Relaxed structures from a DFT study of Na on Zr's site in HfZrO4 (Cmmm)

They can include metastable forms and reference structures, such as a clean host or a free molecule. Learned potentials proposed many of the starting structures, and made any amorphous part.

A periodic cell (Hf12NaO48Zr11, charge -3), relaxed in r2SCAN:
72
Lattice="6.855 -6.8707 0 -6.855 -6.8707 0 0 0 -9.7154" pbc="T T T"
Hf -3.426 -10.266 -9.689
Hf -3.426 -3.478 -9.688
O -0.012 -12.413 -8.1
Zr 0 -10.306 -8.1
O -3.426 -9.091 -8.1
O 3.428 -8.958 -8.1
O 0.014 -8.202 -8.099
Na -3.441 -6.877 -8.095
Zr 3.429 -6.872 -8.1
O 0.012 -5.542 -8.099
O 3.43 -4.785 -8.1
O -3.423 -4.654 -8.1
Zr 0 -3.434 -8.1
O -0.01 -1.33 -8.1
Hf -3.425 -10.269 -6.509
O -1.335 -10.306 -6.476
O 1.339 -10.31 -6.478
Hf -6.819 -6.87 -6.474
Hf -0.033 -6.871 -6.474
O 2.092 -6.871 -6.477
O 4.766 -6.873 -6.477
Hf -3.426 -3.478 -6.511
O -1.335 -3.436 -6.476
O 1.339 -3.436 -6.478
O -4.869 -6.871 -6.307
O -1.982 -6.874 -6.306
Zr 0.003 -10.307 -4.859
O -3.427 -9.008 -4.85
O 3.429 -8.977 -4.851
Zr -3.424 -6.873 -4.917
Zr 3.43 -6.873 -4.865
O 3.43 -4.768 -4.851
O -3.425 -4.736 -4.851
Zr 0.003 -3.436 -4.859
O -0.059 -12.404 -4.846
O 0.064 -8.211 -4.845
O 0.062 -5.533 -4.845
O -0.057 -1.339 -4.845
O -1.342 -10.282 -3.242
O 1.346 -10.334 -3.242
Hf 3.43 -10.294 -3.241
Hf -6.832 -6.872 -3.242
O -4.8 -6.871 -3.243
O -2.051 -6.872 -3.242
Hf -0.02 -6.872 -3.241
O 2.086 -6.871 -3.243
O 4.773 -6.873 -3.242
O -1.341 -3.46 -3.242
Hf 3.43 -3.452 -3.241
O 1.346 -3.413 -3.242
O -0.06 -12.403 -1.639
Zr 0.003 -10.306 -1.624
O -3.427 -9.009 -1.634
O 3.428 -8.977 -1.633
O 0.065 -8.211 -1.64
Zr -3.426 -6.872 -1.567
Zr 3.428 -6.873 -1.618
O 0.063 -5.532 -1.639
O 3.429 -4.768 -1.633
O -3.425 -4.736 -1.633
Zr 0.003 -3.436 -1.624
O -0.058 -1.34 -1.64
O -4.871 -6.872 -0.179
O -1.981 -6.876 -0.181
O -1.335 -10.305 -0.008
O 1.339 -10.31 -0.006
Hf -6.821 -6.87 -0.01
Hf -0.033 -6.87 -0.007
O 2.092 -6.871 -0.007
O 4.765 -6.874 -0.007
O -1.335 -3.436 -0.008
O 1.339 -3.435 -0.006

A periodic cell (Hf12NaO48Zr11, charge -1), relaxed in r2SCAN:
72
Lattice="6.855 -6.8707 0 -6.855 -6.8707 0 0 0 -9.7154" pbc="T T T"
O -1.39 -10.254 -9.695
O 1.321 -10.259 -9.709
Hf 3.41 -10.265 -9.674
O -4.713 -7.389 -9.662
Hf 0.009 -6.872 -9.712
O 4.797 -6.854 -9.702
O 2.131 -6.807 -9.706
Hf -0.041 -0.08 -9.686
O -4.063 -8.508 -8.917
O 0.052 -12.434 -8.124
Zr -0.004 -10.314 -8.096
O 3.42 -8.884 -8.069
O 0.041 -8.199 -8.093
Zr 3.423 -6.821 -8.066
O 0.009 -5.557 -8.071
O -3.466 -4.593 -8.112
O 3.425 -4.586 -8.098
Zr -0.004 -3.464 -8.11
O -0.045 -1.352 -8.062
Na -3.241 -6.704 -8.035
O -1.394 -10.262 -6.493
O 1.318 -10.302 -6.464
Hf -6.777 -6.872 -6.459
Hf -0.002 -6.887 -6.456
O 4.788 -6.793 -6.48
Hf -3.443 -3.466 -6.501
O -1.349 -3.45 -6.478
O 1.36 -3.403 -6.481
O 2.137 -6.81 -6.447
O -4.824 -6.899 -6.333
O -1.953 -6.92 -6.266
Hf 3.404 -3.584 -6.306
O -3.429 -9.029 -4.862
Zr -3.427 -6.872 -4.923
O -3.444 -4.747 -4.859
Zr -0.031 -3.436 -4.859
O -0.024 -12.405 -4.837
Zr -0.011 -10.307 -4.846
O 3.436 -8.995 -4.823
O 0.098 -8.219 -4.828
Zr 3.506 -6.961 -4.843
O 0.081 -5.534 -4.838
O 3.427 -4.797 -4.815
O -0.059 -1.326 -4.82
O -1.378 -3.498 -3.251
Hf -3.451 -10.276 -3.209
O -1.355 -10.33 -3.222
O 1.324 -10.338 -3.228
Hf -6.782 -6.862 -3.215
O -4.755 -6.872 -3.212
O -2.026 -6.88 -3.221
Hf 0.042 -6.872 -3.24
O 2.132 -6.862 -3.245
O 4.807 -6.814 -3.204
Hf -3.458 -3.479 -3.225
O 1.329 -3.407 -3.244
O -3.399 -8.975 -1.707
O 3.432 -8.961 -1.654
O 0.063 -5.551 -1.652
Zr -0.016 -10.299 -1.603
O 0.096 -8.215 -1.627
Zr -3.293 -6.855 -1.617
Zr 3.431 -6.887 -1.625
O -3.494 -4.751 -1.57
O 3.403 -4.733 -1.626
Zr -0.04 -3.468 -1.633
O -0.048 -1.345 -1.631
O 0.116 -12.443 -1.525
O -1.946 -6.823 -0.175
Hf 3.364 -3.414 -0.079
O 1.281 -3.582 -0.046
O -1.363 -3.407 0

A periodic cell (Hf12NaO48Zr11, charge +1), relaxed in r2SCAN:
72
Lattice="6.855 -6.8707 0 -6.855 -6.8707 0 0 0 -9.7154" pbc="T T T"
Hf 3.417 -10.301 -9.67
O -1.366 -10.237 -9.693
O 1.335 -10.242 -9.706
O -4.778 -7.466 -9.686
Hf -0.005 -6.873 -9.699
Hf 6.691 -6.856 -9.658
O 2.105 -6.812 -9.704
O 4.734 -6.802 -9.709
O -4.374 -8.512 -8.955
O 0.066 -12.408 -8.112
Zr 0.027 -10.275 -8.081
O 3.432 -8.902 -8.07
O 0.068 -8.176 -8.08
Zr 3.376 -6.849 -8.053
O 0 -5.524 -8.092
O -3.469 -4.622 -8.105
O 3.419 -4.577 -8.114
Zr -0.047 -3.421 -8.068
O -0.115 -1.316 -8.078
Na -3.251 -6.742 -8.038
O 1.326 -10.295 -6.452
O -1.39 -10.246 -6.504
Hf -6.789 -6.86 -6.452
Hf 0.007 -6.854 -6.451
O 4.784 -6.767 -6.487
Hf -3.443 -3.482 -6.494
O -1.342 -3.446 -6.459
O 1.371 -3.367 -6.494
O -4.821 -6.948 -6.372
O 2.135 -6.792 -6.435
O -1.952 -6.931 -6.289
Hf 3.418 -3.617 -6.313
Zr -3.44 -6.892 -4.966
O -3.415 -9.046 -4.87
O -3.438 -4.771 -4.858
Zr -0.002 -3.414 -4.851
O -0.013 -12.395 -4.827
Zr -0.016 -10.286 -4.847
O 3.454 -9.007 -4.818
O 0.108 -8.195 -4.829
Zr 3.542 -6.974 -4.843
O 0.083 -5.51 -4.833
O 3.449 -4.81 -4.804
O -0.066 -1.306 -4.811
Hf 0.068 -6.854 -3.252
O 2.135 -6.862 -3.254
Hf -3.43 -10.275 -3.234
O -1.342 -10.308 -3.212
O 1.338 -10.337 -3.237
O -4.742 -6.904 -3.211
O -2.008 -6.89 -3.242
O 4.823 -6.856 -3.175
Hf -6.771 -6.828 -3.213
Hf -3.452 -3.497 -3.232
O -1.359 -3.48 -3.232
O 1.342 -3.394 -3.227
O -3.378 -9.005 -1.679
Zr -3.235 -6.878 -1.683
Zr 0.029 -10.276 -1.615
O 3.43 -8.996 -1.644
O 0.11 -8.189 -1.633
Zr 3.385 -6.941 -1.632
O 0.058 -5.527 -1.618
O -3.469 -4.789 -1.566
O 3.426 -4.769 -1.645
Zr -0.048 -3.444 -1.64
O -0.002 -1.322 -1.561
O 0.118 -12.423 -1.526
O -1.984 -6.931 -0.14
Hf 3.461 -3.52 -0.142
O 1.35 -3.525 -0.019
O -1.344 -3.402 -0.006

A periodic cell (Hf12NaO48Zr11, atomic moments summing to 0.9 μB), relaxed in r2SCAN:
72
Lattice="6.855 -6.8707 0 -6.855 -6.8707 0 0 0 -9.7154" pbc="T T T"
Hf 3.419 -10.295 -9.673
O -1.38 -10.241 -9.692
O 1.334 -10.249 -9.709
O -4.744 -7.422 -9.658
Hf -0.013 -6.863 -9.705
Hf 6.696 -6.886 -9.673
O 2.104 -6.809 -9.712
O 4.735 -6.808 -9.705
O -4.325 -8.479 -8.91
O 0.056 -12.413 -8.122
Zr 0.021 -10.286 -8.088
O 3.422 -8.895 -8.074
O 0.063 -8.184 -8.083
Zr 3.365 -6.846 -8.056
O 0 -5.54 -8.078
O -3.465 -4.606 -8.104
O 3.422 -4.587 -8.108
Zr -0.022 -3.441 -8.084
O -0.099 -1.324 -8.076
Na -3.203 -6.705 -8.019
O -1.389 -10.252 -6.498
O 1.326 -10.299 -6.458
Hf -6.785 -6.861 -6.459
O 4.779 -6.77 -6.497
Hf -3.439 -3.473 -6.497
O -1.34 -3.445 -6.467
O 1.377 -3.38 -6.489
O -4.822 -6.922 -6.375
Hf -0.003 -6.868 -6.449
O 2.133 -6.797 -6.428
O -1.956 -6.941 -6.271
Hf 3.42 -3.626 -6.306
Zr -3.446 -6.886 -4.959
O -3.424 -9.043 -4.882
O -3.438 -4.763 -4.861
Zr -0.008 -3.418 -4.852
O -0.013 -12.401 -4.827
Zr -0.009 -10.292 -4.845
O 3.448 -9.005 -4.82
O 0.111 -8.204 -4.825
Zr 3.546 -6.973 -4.844
O 0.078 -5.516 -4.838
O 3.444 -4.81 -4.793
O -0.063 -1.311 -4.822
O 2.135 -6.865 -3.262
Hf -3.435 -10.254 -3.238
O -1.343 -10.307 -3.219
O 1.339 -10.337 -3.232
Hf -6.774 -6.852 -3.206
O -4.742 -6.903 -3.205
O -2.012 -6.893 -3.248
Hf 0.066 -6.855 -3.249
O 4.813 -6.854 -3.183
Hf -3.444 -3.497 -3.231
O -1.357 -3.479 -3.236
O 1.344 -3.394 -3.234
O -3.385 -9.006 -1.667
Zr -3.232 -6.87 -1.678
O 3.426 -4.766 -1.66
Zr 0.018 -10.278 -1.612
O 3.429 -8.99 -1.647
O 0.104 -8.195 -1.633
Zr 3.388 -6.938 -1.639
O 0.05 -5.534 -1.632
O -3.473 -4.783 -1.569
Zr -0.028 -3.44 -1.626
O -0.012 -1.323 -1.578
O 0.102 -12.426 -1.528
O -1.984 -6.915 -0.142
Hf 3.426 -3.528 -0.141
O 1.341 -3.513 -0.014
O -1.348 -3.413 0

A periodic cell (Hf24NaO96Zr23, charge -3), relaxed in r2SCAN:
144
Lattice="-13.71 0 0 -6.855 -6.8707 9.7154 -6.855 6.8707 9.7154" pbc="T T T"
Hf -13.678 0 -0.001
Hf -6.886 0 -0.001
Na -10.282 -0.001 1.621
Zr -3.427 0 1.619
O -15.808 0 3.243
Hf -13.678 0 3.24
Hf -6.887 0 3.24
O -4.758 0 3.243
O -11.728 0.001 3.409
O -8.836 -0.001 3.41
Zr -10.283 0 4.759
Zr -3.428 0 4.849
Zr -13.717 -3.43 4.859
Zr -6.848 -3.43 4.859
O -10.283 -2.132 4.867
O -3.428 -2.116 4.856
O -13.769 -1.336 4.877
O -6.795 -1.336 4.877
O -13.77 1.336 4.877
O -6.796 1.336 4.877
O -10.282 2.131 4.867
O -3.428 2.116 4.856
Zr -13.717 3.429 4.859
Zr -6.848 3.429 4.859
O -5.51 -3.45 6.485
Hf -17.138 -3.429 6.501
O -15.055 -3.449 6.484
O -12.365 -3.421 6.47
Hf -10.283 -3.442 6.454
O -8.2 -3.421 6.47
O -15.792 0 6.485
Hf -13.702 0 6.474
O -11.644 0 6.504
O -8.922 -0.001 6.504
Hf -6.863 0 6.474
O -4.773 0 6.485
Hf -17.138 3.429 6.501
O -15.055 3.45 6.485
O -12.365 3.42 6.47
Hf -10.283 3.441 6.454
O -8.2 3.421 6.47
O -5.51 3.449 6.485
O -13.65 -5.535 8.077
O -6.915 -5.535 8.077
O -10.283 -4.755 8.098
O -17.137 -4.74 8.088
Zr -13.703 -3.442 8.095
Zr -6.862 -3.442 8.095
O -17.138 -2.101 8.084
O -10.283 -2.117 8.098
O -13.713 -1.325 8.101
O -6.852 -1.325 8.101
Zr -17.138 0 8.091
Zr -10.283 0 8.059
O -13.714 1.325 8.101
O -6.852 1.325 8.101
O -17.137 2.101 8.084
O -10.283 2.117 8.098
Zr -13.703 3.441 8.095
Zr -6.862 3.441 8.095
O -17.139 4.739 8.088
O -10.283 4.755 8.098
O -13.649 5.535 8.077
O -6.914 5.535 8.077
O -19.231 -3.428 9.705
O -15.045 -3.427 9.705
O -12.362 -3.428 9.723
Hf -10.283 -3.434 9.709
O -8.203 -3.427 9.723
O -18.491 0 9.716
O -15.785 -0.001 9.716
Hf -13.708 0 9.714
O -11.63 0 9.719
O -8.935 -0.001 9.719
Hf -6.858 0 9.714
O -19.231 3.427 9.705
O -15.045 3.428 9.705
O -12.362 3.427 9.723
Hf -10.283 3.433 9.709
O -8.203 3.427 9.723
Hf -17.138 -3.476 9.752
Hf -17.138 3.475 9.752
O -20.583 -5.542 11.335
O -13.694 -5.542 11.335
O -10.282 -4.75 11.335
O -17.136 -4.649 11.335
Zr -20.551 -3.445 11.335
Zr -13.725 -3.445 11.335
O -17.138 -2.08 11.335
O -10.283 -2.113 11.335
O -20.564 -1.324 11.335
O -13.711 -1.324 11.335
Zr -17.138 0 11.335
Zr -10.283 0 11.335
O -20.565 1.324 11.335
O -13.712 1.324 11.335
O -17.137 2.079 11.335
O -10.282 2.112 11.335
Zr -20.55 3.445 11.335
Zr -13.725 3.445 11.335
O -17.138 4.648 11.335
O -10.283 4.75 11.335
O -20.582 5.542 11.335
O -13.693 5.542 11.335
Hf -17.138 -3.476 12.918
O -21.913 -3.427 12.947
O -12.362 -3.427 12.947
O -21.913 3.427 12.947
O -12.362 3.426 12.947
Hf -17.138 3.476 12.918
O -19.231 -3.428 12.965
O -15.045 -3.427 12.965
Hf -10.283 -3.434 12.961
O -22.645 0 12.951
Hf -20.567 0 12.956
O -18.491 0 12.954
O -15.785 -0.001 12.954
Hf -13.708 0 12.956
O -11.63 0 12.951
O -19.231 3.427 12.965
O -15.045 3.427 12.965
Hf -10.283 3.433 12.962
O -17.138 -2.102 14.586
O -10.283 -2.117 14.573
O -20.561 -1.325 14.569
O -13.713 -1.325 14.569
Zr -23.993 0 14.612
Zr -17.138 0 14.579
O -20.562 1.325 14.569
O -13.714 1.325 14.569
O -17.137 2.101 14.586
O -10.283 2.116 14.573
O -22.631 0 16.167
Hf -20.573 0 16.196
O -18.483 0 16.185
O -15.792 -0.001 16.185
Hf -13.702 0 16.196
O -11.644 0 16.166
Zr -17.138 0 17.821
Zr -23.993 0 17.913
O -25.439 0 19.262
O -22.546 -0.001 19.26
O -18.467 0 19.427
O -15.808 -0.001 19.427

A periodic cell (Hf24NaO96Zr23, charge -1), relaxed in r2SCAN:
144
Lattice="-13.71 0 0 -6.855 -6.8707 9.7154 -6.855 6.8707 9.7154" pbc="T T T"
Zr -3.425 -0.019 1.645
Na -10.095 0.163 1.673
O -15.786 -0.006 3.235
Hf -13.641 -0.015 3.242
Hf -6.866 -0.004 3.24
O -4.743 -0.022 3.24
O -11.686 -0.055 3.376
O -8.818 -0.063 3.435
Zr -17.115 -0.017 4.847
Zr -10.282 0 4.769
O -10.298 2.127 4.841
O -3.431 2.099 4.812
Zr -6.851 3.421 4.843
Zr -13.741 -3.424 4.855
Zr -6.855 -3.426 4.858
O -10.283 -2.156 4.889
O -17.131 -2.132 4.864
O -13.768 -1.335 4.883
O -6.778 -1.348 4.876
O -13.733 1.328 4.86
O -6.798 1.327 4.87
Zr -13.715 3.424 4.852
Hf -17.157 3.426 6.415
O -8.229 3.406 6.434
Hf -17.144 -3.455 6.493
O -15.06 -3.47 6.489
O -8.197 -3.457 6.497
O -5.513 -3.458 6.468
O -12.358 -3.415 6.463
O -15.788 0.024 6.486
Hf -13.696 0.012 6.478
O -11.637 -0.005 6.507
O -8.923 -0.028 6.504
Hf -6.86 -0.015 6.466
O -4.763 0.011 6.477
O -15.066 3.429 6.456
O -12.38 3.424 6.479
Hf -10.305 3.407 6.461
O -5.53 3.437 6.471
Hf -10.281 -3.395 6.553
O -17.164 2.131 8.048
O -17.109 4.755 7.956
O -13.613 -5.529 8.065
O -17.2 -4.762 8.126
O -10.277 -4.762 8.113
Zr -6.831 -3.455 8.105
Zr -13.69 -3.433 8.093
O -17.133 -2.089 8.06
O -10.28 -2.111 8.133
O -13.718 -1.314 8.102
O -6.825 -1.346 8.101
Zr -17.14 -0.007 8.076
Zr -10.277 0.018 8.063
O -13.725 1.341 8.104
O -6.893 1.294 8.083
O -10.285 2.117 8.099
Zr -6.917 3.397 8.068
Zr -13.747 3.456 8.087
O -10.283 4.752 8.085
O -13.645 5.548 8.066
O -6.9 5.514 8.068
O -6.724 -5.594 8.162
O -19.291 3.273 9.643
Hf -17.208 3.459 9.586
Hf -13.693 -6.857 9.709
O -8.191 -3.463 9.713
O -19.215 -3.382 9.711
Hf -17.129 -3.4 9.745
O -15.044 -3.414 9.692
O -12.356 -3.429 9.723
Hf -10.275 -3.449 9.74
Hf -13.704 0.012 9.713
O -11.63 0.01 9.718
O -8.929 -0.004 9.717
Hf -6.856 -0.016 9.709
O -18.48 0.06 9.717
O -15.795 0.067 9.716
O -12.394 3.432 9.711
Hf -10.309 3.439 9.713
O -8.23 3.437 9.723
O -15.11 3.508 9.722
O -8.912 6.833 9.712
Hf -6.894 6.781 9.735
O -18.431 6.338 9.754
O -17.779 5.233 10.499
O -20.505 -5.581 11.295
O -13.693 -5.541 11.339
O -10.273 -4.771 11.329
O -17.157 -4.588 11.313
Zr -20.54 -3.461 11.33
Zr -13.724 -3.436 11.327
O -10.274 -2.113 11.328
O -17.128 -1.998 11.34
O -20.548 -1.334 11.334
O -13.721 -1.311 11.334
Zr -10.273 0.005 11.32
Zr -17.138 0.074 11.325
O -20.571 1.306 11.339
O -13.722 1.341 11.335
O -10.295 2.111 11.329
O -17.149 2.307 11.328
Zr -20.555 3.407 11.312
Zr -13.738 3.454 11.324
O -10.296 4.745 11.337
O -20.608 5.506 11.35
O -13.685 5.553 11.322
O -21.906 -3.447 12.933
Hf -17.14 -3.448 12.912
O -12.363 -3.427 12.934
Hf -10.279 -3.445 12.934
O -22.637 0.001 12.948
O -11.624 0.01 12.945
O -15.785 0.079 12.946
O -21.915 3.402 12.94
O -12.383 3.421 12.945
O -15.107 3.5 12.942
O -19.224 -3.416 12.959
O -15.053 -3.418 12.952
Hf -20.56 -0.011 12.954
Hf -13.697 0.009 12.953
O -18.464 0.076 12.961
Hf -10.29 3.424 12.956
O -19.206 3.467 12.953
Hf -17.162 3.301 13.144
O -10.281 -2.114 14.533
O -17.138 -2.106 14.587
O -20.543 -1.324 14.569
O -13.71 -1.318 14.568
Zr -17.097 -0.075 14.581
Zr -10.285 -0.001 14.574
O -20.547 1.33 14.562
O -13.709 1.328 14.574
O -17.133 2.084 14.642
O -10.284 2.107 14.571
O -22.614 0.011 16.174
Hf -20.527 0.012 16.184
O -18.451 -0.005 16.177
O -15.763 0.024 16.199
Hf -13.659 -0.009 16.197
O -11.609 -0.003 16.171
Zr -23.867 -0.007 17.836
Zr -17.133 -0.013 17.809
O -22.512 0.053 19.238
O -18.438 0.001 19.426

A periodic cell (Hf12NaO48Zr11, charge -1), relaxed in HSE06:
72
Lattice="6.855 -6.8707 0 -6.855 -6.8707 0 0 0 -9.7154" pbc="T T T"
O -1.379 -10.254 -9.696
O 1.306 -10.26 -9.708
Hf 3.409 -10.265 -9.676
O -4.702 -7.407 -9.66
Hf 0.011 -6.874 -9.714
O 2.145 -6.812 -9.707
O 4.786 -6.849 -9.703
Hf -0.046 -0.079 -9.684
O -4.073 -8.491 -8.912
O 0.05 -12.428 -8.122
Zr -0.005 -10.315 -8.096
O 3.422 -8.877 -8.07
O 0.034 -8.208 -8.092
Zr 3.424 -6.829 -8.067
O 0.006 -5.55 -8.073
O -3.468 -4.583 -8.108
O 3.424 -4.59 -8.104
Zr -0.01 -3.464 -8.109
O -0.056 -1.359 -8.063
Na -3.222 -6.699 -8.027
O -1.385 -10.256 -6.495
O 1.303 -10.304 -6.465
Hf -6.774 -6.874 -6.456
Hf -0.007 -6.887 -6.456
O 2.147 -6.813 -6.455
O 4.773 -6.794 -6.478
Hf -3.443 -3.459 -6.498
O -1.336 -3.454 -6.474
O 1.348 -3.399 -6.486
O -4.82 -6.898 -6.311
Hf 3.403 -3.58 -6.317
O -1.959 -6.919 -6.245
O -3.429 -9.024 -4.866
Zr -3.429 -6.872 -4.918
O -3.444 -4.749 -4.858
Zr -0.029 -3.435 -4.858
O -0.027 -12.397 -4.836
Zr -0.01 -10.307 -4.846
O 3.436 -8.981 -4.821
O 0.102 -8.227 -4.827
Zr 3.5 -6.956 -4.846
O 0.083 -5.525 -4.839
O 3.428 -4.798 -4.832
O -0.062 -1.334 -4.82
Hf -3.447 -10.282 -3.218
O -1.341 -10.329 -3.224
O 1.314 -10.34 -3.23
Hf -6.782 -6.863 -3.213
O -4.747 -6.874 -3.205
O -2.037 -6.876 -3.213
Hf 0.04 -6.871 -3.241
O 2.142 -6.861 -3.243
O 4.793 -6.82 -3.208
Hf -3.456 -3.477 -3.223
O -1.363 -3.496 -3.249
O 1.32 -3.409 -3.244
O -3.385 -8.978 -1.713
O 3.43 -8.953 -1.652
O 0.069 -5.544 -1.651
Zr -0.013 -10.302 -1.605
O 0.097 -8.224 -1.631
Zr -3.288 -6.865 -1.614
Zr 3.43 -6.885 -1.627
O -3.492 -4.762 -1.57
O 3.404 -4.74 -1.628
Zr -0.035 -3.468 -1.632
O -0.049 -1.352 -1.626
O 0.107 -12.437 -1.528
O -1.946 -6.824 -0.192
Hf 3.363 -3.413 -0.084
O 1.271 -3.574 -0.042
O -1.351 -3.412 -0.003

A periodic cell (Hf12NaO48Zr11, charge -3), relaxed in HSE06:
72
Lattice="6.855 -6.8707 0 -6.855 -6.8707 0 0 0 -9.7154" pbc="T T T"
Hf -3.426 -10.265 -9.686
Hf -3.426 -3.478 -9.689
O -0.013 -12.404 -8.1
Zr 0.001 -10.306 -8.099
O -3.426 -9.095 -8.099
O 3.429 -8.951 -8.1
O 0.016 -8.21 -8.1
Na -3.435 -6.874 -8.097
Zr 3.429 -6.873 -8.099
O 0.014 -5.534 -8.1
O 3.431 -4.795 -8.1
O -3.423 -4.648 -8.1
Zr 0.002 -3.435 -8.099
O -0.012 -1.339 -8.1
Hf -3.426 -10.267 -6.512
O -1.323 -10.307 -6.476
O 1.326 -10.308 -6.477
Hf -6.81 -6.871 -6.476
Hf -0.041 -6.871 -6.476
O 2.101 -6.872 -6.477
O 4.758 -6.873 -6.477
Hf -3.426 -3.478 -6.51
O -1.322 -3.436 -6.476
O 1.326 -3.438 -6.476
O -4.862 -6.871 -6.296
O -1.99 -6.873 -6.294
Zr 0.003 -10.307 -4.86
O -3.427 -9.005 -4.851
O 3.429 -8.968 -4.851
Zr -3.427 -6.873 -4.923
Zr 3.429 -6.872 -4.867
O 3.43 -4.775 -4.852
Zr 0.002 -3.436 -4.86
O -0.063 -12.397 -4.845
O 0.066 -8.218 -4.845
O 0.064 -5.526 -4.845
O -3.425 -4.74 -4.85
O -0.062 -1.347 -4.845
O -1.33 -10.281 -3.242
O 1.334 -10.334 -3.242
Hf 3.43 -10.293 -3.242
Hf -6.827 -6.872 -3.242
O -4.786 -6.872 -3.242
O -2.066 -6.873 -3.242
Hf -0.025 -6.872 -3.241
O 2.097 -6.871 -3.242
O 4.761 -6.872 -3.242
O -1.33 -3.462 -3.242
Hf 3.429 -3.452 -3.242
O 1.333 -3.412 -3.242
O -0.063 -12.397 -1.639
Zr 0.003 -10.306 -1.624
O -3.426 -9.006 -1.634
O 3.428 -8.968 -1.634
O 0.067 -8.218 -1.64
Zr -3.427 -6.872 -1.56
Zr 3.429 -6.872 -1.618
O 0.065 -5.526 -1.639
O 3.429 -4.775 -1.633
O -3.425 -4.74 -1.634
Zr 0.002 -3.436 -1.624
O -0.062 -1.347 -1.64
O -4.863 -6.871 -0.189
O -1.989 -6.874 -0.191
O -1.322 -10.306 -0.008
O 1.326 -10.308 -0.007
Hf -6.81 -6.871 -0.008
Hf -0.042 -6.871 -0.005
O 2.101 -6.872 -0.007
O 4.757 -6.873 -0.007
O -1.322 -3.436 -0.008
O 1.325 -3.437 -0.007

A periodic cell (Hf12NaO48Zr11, charge -2, net moment 1 μB), relaxed in HSE06:
72
Lattice="6.855 -6.8707 0 -6.855 -6.8707 0 0 0 -9.7154" pbc="T T T"
Hf -3.427 -10.285 -9.683
Hf 0.154 -6.872 -9.712
Hf -3.427 -3.459 -9.684
O -0.016 -12.409 -8.1
Zr -0.001 -10.315 -8.096
O -3.411 -9.095 -8.105
O 3.436 -8.946 -8.095
O 0.013 -8.203 -8.119
Na -3.486 -6.875 -8.097
Zr 3.507 -6.873 -8.07
O 0.005 -5.542 -8.122
O 3.439 -4.8 -8.096
O -3.405 -4.652 -8.108
Zr -0.002 -3.427 -8.097
O -0.015 -1.335 -8.1
Hf -3.418 -10.267 -6.51
O -1.316 -10.302 -6.47
O 1.332 -10.307 -6.481
Hf -6.816 -6.87 -6.469
Hf -0.037 -6.872 -6.476
O 2.102 -6.87 -6.501
Hf -3.418 -3.482 -6.511
O -1.316 -3.442 -6.47
O 1.331 -3.442 -6.482
O 4.753 -6.872 -6.443
O -4.868 -6.87 -6.301
O -1.991 -6.873 -6.331
Zr -3.409 -6.873 -4.967
Zr 0.018 -10.305 -4.858
O -3.429 -8.999 -4.853
Zr 3.364 -6.873 -4.866
O -3.429 -4.746 -4.852
Zr 0.018 -3.439 -4.858
O -0.061 -12.395 -4.844
O 3.42 -8.971 -4.842
O 0.063 -8.209 -4.841
O 0.062 -5.535 -4.839
O 3.42 -4.774 -4.839
O -0.061 -1.349 -4.846
O -4.818 -6.873 -3.274
O 4.744 -6.873 -3.263
Hf 6.823 -6.873 -3.256
O -1.326 -10.274 -3.246
O 1.341 -10.336 -3.224
Hf 3.437 -10.294 -3.248
O -2.092 -6.872 -3.249
Hf -0.054 -6.872 -3.233
O 2.079 -6.874 -3.214
O -1.326 -3.468 -3.245
O 1.341 -3.405 -3.225
Hf 3.437 -3.449 -3.247
Zr -3.569 -6.871 -1.686
O -0.069 -12.401 -1.645
Zr -0.01 -10.318 -1.621
O -3.386 -8.972 -1.609
O 3.434 -8.97 -1.637
O 0.021 -8.205 -1.602
Zr 3.47 -6.872 -1.639
O 0.027 -5.538 -1.605
O -3.385 -4.771 -1.61
O 3.434 -4.774 -1.638
Zr -0.009 -3.427 -1.621
O -0.065 -1.343 -1.644
O -4.862 -6.867 -0.201
O -1.995 -6.881 -0.158
O -1.323 -10.318 -0.001
O 1.327 -10.306 -0.011
Hf -6.819 -6.872 -0.006
O 2.151 -6.873 -0.002
O 4.77 -6.873 -0.013
O -1.323 -3.424 -0.003
O 1.327 -3.44 -0.01

A periodic cell (Hf12NaO48Zr11, charge +1), relaxed in HSE06:
72
Lattice="6.855 -6.8707 0 -6.855 -6.8707 0 0 0 -9.7154" pbc="T T T"
O -1.275 -10.279 -9.698
O 1.368 -10.24 -9.703
O -4.833 -7.579 -9.707
Hf 6.692 -6.864 -9.682
Hf -0.025 -6.848 -9.702
O 2.112 -6.845 -9.714
O 4.718 -6.754 -9.704
Hf -3.409 -3.464 -9.666
O -1.282 -3.443 -9.71
O 1.478 -3.05 -9.64
O -4.617 -8.783 -9.089
O 0.085 -12.393 -8.124
Zr 0.088 -10.274 -8.07
O 3.465 -8.916 -8.07
O 0.046 -8.177 -8.075
Zr 3.355 -6.887 -8.056
Na -3.312 -6.767 -8.06
O 0.048 -5.481 -8.099
O -3.43 -4.631 -8.084
O 3.387 -4.608 -8.133
O -0.148 -1.319 -8.07
Zr -0.144 -3.413 -7.988
O -1.375 -10.271 -6.52
Hf -6.802 -6.839 -6.458
O 4.75 -6.754 -6.491
Hf -3.456 -3.486 -6.476
O 1.361 -3.368 -6.498
O 1.323 -10.279 -6.434
O -4.83 -6.962 -6.356
Hf -0.019 -6.844 -6.444
O 2.134 -6.819 -6.432
O -1.333 -3.436 -6.403
O -1.979 -6.904 -6.294
Hf 3.427 -3.663 -6.317
Zr -3.442 -6.896 -4.964
O -3.401 -9.057 -4.898
O -3.443 -4.784 -4.852
O -0.017 -12.37 -4.833
Zr -0.05 -10.267 -4.846
O 3.458 -9.01 -4.813
O 0.076 -8.184 -4.817
Zr 3.529 -6.98 -4.84
O 0.09 -5.482 -4.827
O 3.423 -4.816 -4.779
Zr 0.073 -3.387 -4.841
O -0.073 -1.309 -4.821
O 1.344 -10.317 -3.258
O 2.135 -6.891 -3.251
O -1.315 -10.308 -3.197
Hf -3.414 -10.245 -3.239
O -4.738 -6.944 -3.21
O -2.03 -6.88 -3.228
Hf -6.791 -6.825 -3.217
Hf 0.062 -6.82 -3.234
O 4.786 -6.846 -3.194
Hf -3.448 -3.512 -3.237
O -1.33 -3.48 -3.243
O 1.344 -3.347 -3.197
Zr -3.26 -6.907 -1.674
O 3.413 -4.805 -1.677
Zr -0.107 -3.379 -1.691
Zr 0.099 -10.257 -1.63
O -3.309 -9.039 -1.627
O 3.477 -9.014 -1.637
O 0.1 -8.182 -1.631
Zr 3.389 -6.979 -1.641
O 0.117 -5.459 -1.586
O -3.474 -4.808 -1.57
O -0.116 -1.312 -1.607
O 0.121 -12.402 -1.536
Hf -3.222 -10.495 -0.169
O -2.007 -6.915 -0.15
